Relaxed structures: NdLaBr4

Sheets with different numbers of (100) layers were taken from layered NdLaBr4, stacked as in the bulk. Indices refer to the conventional cell of the ordered crystal (C2/m). On the tetragonal axes of the simpler crystal in which La and Nd aren't told apart, (100) is of the type {001}. Each sheet stands free in vacuum, and its atoms and in-plane lattice relaxed.

A sheet of NdLaBr4 (C2/m), 1 layer, spin-polarized, relaxed in PBE+D3(BJ) (VASP):
6
Lattice="3.6783 0 0 0 7.4296 0 0 0 16.4392" pbc="T T F"
Br 1.839 1.852 6.477
Br 1.839 5.578 6.477
La 0 0 8.22
Nd 0 3.715 8.22
Br 1.839 1.852 9.962
Br 1.839 5.578 9.962
